Relaxed structures: Mg2Sc2Ir4B

Films of Mg2Sc2Ir4B with (101) faces were cut to different thicknesses. Each has the bulk's composition, and bare surfaces. Indices refer to the conventional cell of the ordered crystal (I4/mmm). The in-plane lattice was held at the bulk's, and all atoms relaxed.

Mg2Sc2Ir4B (I4/mmm), relaxed in PBEsol:
{"group": "I4/mmm", "cell": {"a": 5.957, "c": 7.57}, "sites": [["B", "2a", 0, 0, 0], ["Ir", "8h", 0.2435, 0.2435, 0], ["Mg", "4e", 0, 0, 0.2955], ["Sc", "4d", 0, 0.5, 0.25]]}

The (101) surface of Mg2Sc2Ir4B (I4/mmm), 4.7 Å film, relaxed in r2SCAN:
9
Lattice="5.6843 0.0206 0 -2.5206 5.0949 0 0 0 15.7676" pbc="T T F"
Mg 1.141 2.83 6.215
Sc 5.466 0.156 6.827
Ir 2.623 0.173 6.851
Ir 4.181 2.691 6.851
B 2.546 1.961 7.884
Ir 0.912 1.232 8.916
Ir 2.469 3.75 8.916
Sc -0.374 3.767 8.941
Mg 3.951 1.093 9.553

The (101) surface of Mg2Sc2Ir4B (I4/mmm), 4.7 Å film, relaxed in PBEsol:
9
Lattice="5.6633 -0.0001 0 -2.5297 5.0669 0 0 0 15.7676" pbc="T T F"
Mg 1.145 2.794 6.204
Sc 5.437 0.14 6.816
Ir 2.615 0.144 6.866
Ir 4.173 2.662 6.866
B 2.53 1.938 7.884
Ir 0.887 1.214 8.901
Ir 2.444 3.732 8.901
Sc -0.377 3.736 8.952
Mg 3.914 1.082 9.564

The (101) surface of Mg2Sc2Ir4B (I4/mmm), 9.4 Å film, relaxed in r2SCAN:
18
Lattice="5.6843 0.0206 0 -2.5206 5.0949 0 0 0 20.4493" pbc="T T F"
Mg 1.119 2.844 5.985
Sc 5.463 0.158 6.829
Ir 2.517 0.164 6.862
Ir 4.142 2.79 6.862
B 2.477 2.004 7.776
Sc -0.224 3.675 8.997
Ir 1.007 1.192 9.053
Ir 2.547 3.682 9.053
Mg 3.99 1.068 9.239
Mg -2.037 4.796 11.211
Ir -0.593 2.182 11.397
Ir 0.947 4.672 11.397
Sc 2.178 2.189 11.452
B -0.523 3.859 12.673
Ir 1.957 0.605 13.587
Sc 4.696 0.632 13.621
Ir 3.497 3.094 13.587
Mg 0.835 3.02 14.464

The (101) surface of Mg2Sc2Ir4B (I4/mmm), 9.4 Å film, relaxed in PBEsol:
18
Lattice="5.6633 -0.0001 0 -2.5297 5.0669 0 0 0 20.4493" pbc="T T F"
Mg 1.066 2.843 5.97
Ir 2.467 0.172 6.871
Sc 5.402 0.162 6.85
Ir 4.082 2.783 6.871
B 2.403 2.016 7.782
Sc -0.245 3.654 8.994
Ir 0.969 1.181 9.071
Ir 2.509 3.673 9.071
Mg 3.924 1.075 9.218
Mg -1.999 4.738 11.231
Ir -0.584 2.141 11.379
Ir 0.957 4.633 11.379
Sc 2.171 2.16 11.456
B -0.478 3.798 12.667
Ir 1.988 0.575 13.578
Sc 4.717 0.585 13.599
Ir 3.507 3.031 13.578
Mg 0.859 2.971 14.479

The (101) surface of Mg2Sc2Ir4B (I4/mmm), 14.0 Å film, relaxed in r2SCAN:
27
Lattice="5.6843 0.0206 0 -2.5206 5.0949 0 0 0 25.1311" pbc="T T F"
Mg 1.137 2.833 5.984
Ir 2.491 0.148 6.848
Sc 5.43 0.178 6.808
Ir 4.144 2.821 6.848
B 2.501 1.99 7.757
Ir 1.013 1.201 9.039
Sc -0.228 3.677 9
Ir 2.542 3.673 9.039
Mg 4.004 1.06 9.235
Mg -2.091 4.83 11.154
Ir -0.606 2.193 11.424
Sc 2.236 2.153 11.412
Ir 0.931 4.678 11.424
B -0.592 3.902 12.566
Ir 1.943 0.517 13.707
Sc 4.785 0.577 13.719
Ir 3.569 3.147 13.707
Mg 0.907 2.975 13.977
Mg 3.016 1.671 15.896
Ir 0.324 1.509 16.092
Sc -0.957 4.128 16.132
Ir 1.958 4.152 16.092
B 4.52 0.741 17.374
Ir -1.154 2.562 18.283
Sc 1.591 2.552 18.323
Ir 0.356 5.004 18.283
Mg -2.321 4.972 19.147

The (101) surface of Mg2Sc2Ir4B (I4/mmm), 14.0 Å film, relaxed in PBEsol:
27
Lattice="5.6633 -0.0001 0 -2.5297 5.0669 0 0 0 25.1311" pbc="T T F"
Mg 1.066 2.843 5.983
Sc 5.347 0.195 6.839
Ir 2.422 0.167 6.87
Ir 4.066 2.825 6.87
B 2.409 2.012 7.773
Sc -0.278 3.674 9.012
Ir 0.95 1.21 9.063
Ir 2.475 3.677 9.063
Mg 3.919 1.079 9.227
Mg -2.095 4.798 11.178
Sc 2.208 2.137 11.421
Ir -0.625 2.174 11.419
Ir 0.909 4.655 11.419
B -0.604 3.876 12.566
Ir 1.947 0.511 13.712
Sc 4.777 0.548 13.71
Ir 3.546 3.097 13.712
Mg 0.887 2.954 13.953
Mg 3.066 1.606 15.904
Ir 0.372 1.475 16.068
Sc -0.93 4.078 16.119
Ir 1.98 4.075 16.068
B 4.575 0.673 17.358
Ir -1.1 2.518 18.261
Sc 1.637 2.49 18.292
Ir 0.389 4.926 18.261
Mg -2.274 4.909 19.148

The (101) surface of Mg2Sc2Ir4B (I4/mmm), 18.7 Å film, relaxed in r2SCAN:
36
Lattice="5.6843 0.0206 0 -2.5206 5.0949 0 0 0 29.8129" pbc="T T F"
Mg 1.163 2.817 5.97
Ir 2.51 0.131 6.834
Sc 5.446 0.168 6.795
Ir 4.168 2.812 6.834
B 2.528 1.972 7.743
Ir 1.033 1.188 9.023
Sc -0.208 3.665 8.992
Ir 2.562 3.66 9.023
Mg 4.027 1.046 9.229
Mg -2.083 4.824 11.141
Sc 2.245 2.147 11.389
Ir -0.595 2.188 11.422
Ir 0.941 4.67 11.422
B -0.586 3.898 12.558
Ir 1.936 0.513 13.703
Sc 4.779 0.581 13.713
Ir 3.57 3.154 13.703
Mg 0.92 2.967 13.96
Mg 2.963 1.704 15.853
Ir 0.313 1.517 16.11
Sc -0.896 4.09 16.099
Ir 1.946 4.158 16.11
B 4.468 0.773 17.255
Ir -1.207 2.463 18.391
Sc 1.637 2.524 18.424
Ir 0.421 5.096 18.391
Mg -2.24 4.921 18.671
Mg -0.144 3.625 20.584
Ir 1.32 1.011 20.79
Sc 4.091 1.006 20.821
Ir 2.849 3.483 20.79
B 1.354 2.699 22.07
Ir -0.286 1.859 22.979
Sc -1.563 4.503 23.018
Ir 1.372 4.541 22.979
Mg 2.719 1.854 23.843

The (101) surface of Mg2Sc2Ir4B (I4/mmm), 18.7 Å film, relaxed in PBEsol:
36
Lattice="5.6633 -0.0001 0 -2.5297 5.0669 0 0 0 29.8129" pbc="T T F"
Mg 1.063 2.845 5.981
Sc 5.34 0.2 6.837
Ir 2.419 0.167 6.868
Ir 4.065 2.828 6.868
B 2.41 2.012 7.77
Sc -0.287 3.68 9.015
Ir 0.943 1.214 9.057
Ir 2.468 3.681 9.057
Mg 3.914 1.082 9.23
Mg -2.114 4.81 11.177
Sc 2.19 2.148 11.407
Ir -0.641 2.186 11.427
Ir 0.892 4.664 11.427
B -0.624 3.888 12.568
Ir 1.91 0.522 13.718
Sc 4.74 0.571 13.714
Ir 3.52 3.124 13.718
Mg 0.874 2.962 13.946
Mg 2.977 1.661 15.866
Ir 0.332 1.499 16.095
Sc -0.889 4.052 16.099
Ir 1.941 4.101 16.095
B 4.475 0.735 17.245
Ir -1.171 2.437 18.386
Sc 1.661 2.475 18.406
Ir 0.43 5.026 18.386
Mg -2.228 4.88 18.636
Mg -0.063 3.541 20.583
Ir 1.383 0.942 20.756
Sc 4.138 0.943 20.798
Ir 2.909 3.409 20.756
B 1.442 2.611 22.043
Ir -0.214 1.795 22.945
Ir 1.432 4.456 22.945
Sc -1.489 4.423 22.976
Mg 2.788 1.778 23.832
